Computed properties of EuGaAl3 (I-4m2)

The starting structure is that of EuAl4 (I4/mmm), with 1/4 of the Al replaced by Ga in one ordered arrangement.

How was it computed?
We optimised the atoms and lattice with plane-wave PBEsol in VASP, keeping the symmetry. For comparison we relaxed it with the machine-learned potential SevenNet-l3i5.

Computing times, on virtual CPUs of a shared server
Method | k-points | One run
PBEsol (VASP) | 10×10×10 | 3 min on 4 CPUs
SevenNet-l3i5 | n/a | under 1 s on 1 CPU
One run is the wall time to compute the 5-atom cell from scratch, at fixed geometry with those k-points, plus any analysis of its bands, orbitals and charges, which differs between methods.

The density of states is a broadened average over interpolated bands, and can be 20% or more from the value at the Fermi level itself. The orbitals' densities at the program's own Fermi level add up to more than the PBEsol density of states. Two such values in three are over 10% too low, and some by half. PBEsol: Without U the 4f levels lie too near the Fermi level. Bulk EuGaAl3 was computed with parallel spins. At its relaxed geometry under PBEsol, one antiparallel start ends within 15 meV per magnetic atom, so the true order is left open.

What does the calculation predict?
Property | Method and value
Formation energy (eV/atom) | PBEsol gives −0.328, SevenNet-l3i5 gives −0.336
Spin moment per atom (μB) | PBEsol gives 1.38
Volume per atom (Å³) | PBEsol gives 20.29, SevenNet-l3i5 gives 21.46
Density of states at E_F (states/eV per atom) | PBEsol gives 0.37

It has no band gap in PBEsol, and the states at the Fermi level are mainly Eu f.

What is known of its stability?
At 0 K, SevenNet-l3i5 finds it unstable, with imaginary vibration at the zone centre (down to 38i cm⁻¹).

Where are the atoms?
Tetragonal, I-4m2 (No. 119), with a = 4.312 Å, c = 10.914 Å
Al 2c (0, 1/2, 1/4), 4e (0, 0, 0.3850)
Ga 2d (1/2, 0, 1/4)
Eu 2a (0, 0, 0)